Relaxed structures: K2SrBe2F8

In K2SrBe2F8, every K atom was replaced by Na or Cs. Each began in the structure of K2SrBe2F8, and the atoms and the lattice relaxed within its symmetry.

K2SrBe2F8 (R-3m), relaxed in HSE06 (VASP):
{"group": "R-3m", "cell": {"a": 5.442, "c": 20.57}, "sites": [["Be", "6c", 0, 0, 0.4015], ["F", "6c", 0, 0, 0.3267], ["F", "18h", 0.0209, 0.5104, 0.2409], ["K", "6c", 0, 0, 0.2019], ["Sr", "3a", 0, 0, 0]]}

K2SrBe2F8 (R-3m), relaxed in PBEsol (GPAW):
{"group": "R-3m", "cell": {"a": 5.39, "c": 20.396}, "sites": [["Be", "6c", 0, 0, 0.4021], ["F", "6c", 0, 0, 0.3258], ["F", "18h", 0.0152, 0.5076, 0.2397], ["K", "6c", 0, 0, 0.2018], ["Sr", "3a", 0, 0, 0]]}

Na2SrBe2F8 (R-3m), relaxed in PBEsol (GPAW):
{"group": "R-3m", "cell": {"a": 5.272, "c": 18.753}, "sites": [["Be", "6c", 0, 0, 0.4074], ["F", "6c", 0, 0, 0.3233], ["F", "18h", 0.0098, 0.5049, 0.2324], ["Na", "6c", 0, 0, 0.2], ["Sr", "3a", 0, 0, 0]]}

Na2SrBe2F8 (R-3m), relaxed in r2SCAN (VASP):
{"group": "R-3m", "cell": {"a": 5.225, "c": 18.697}, "sites": [["Be", "6c", 0, 0, 0.4087], ["F", "6c", 0, 0, 0.3245], ["F", "18h", 0.0111, 0.5055, 0.2314], ["Na", "6c", 0, 0, 0.1997], ["Sr", "3a", 0, 0, 0]]}

Cs2SrBe2F8 (R-3m), unstable to distortion according to a learned potential, relaxed in PBEsol (GPAW):
{"group": "R-3m", "cell": {"a": 5.583, "c": 22.84}, "sites": [["Be", "6c", 0, 0, 0.3918], ["Cs", "6c", 0, 0, 0.2043], ["F", "6c", 0, 0, 0.3244], ["F", "18h", 0.0239, 0.5119, 0.2523], ["Sr", "3a", 0, 0, 0]]}

Cs2SrBe2F8 (R-3m), unstable to distortion according to a learned potential, relaxed in r2SCAN (VASP):
{"group": "R-3m", "cell": {"a": 5.588, "c": 22.985}, "sites": [["Be", "6c", 0, 0, 0.3915], ["Cs", "6c", 0, 0, 0.2041], ["F", "6c", 0, 0, 0.3251], ["F", "18h", 0.0271, 0.5136, 0.2528], ["Sr", "3a", 0, 0, 0]]}
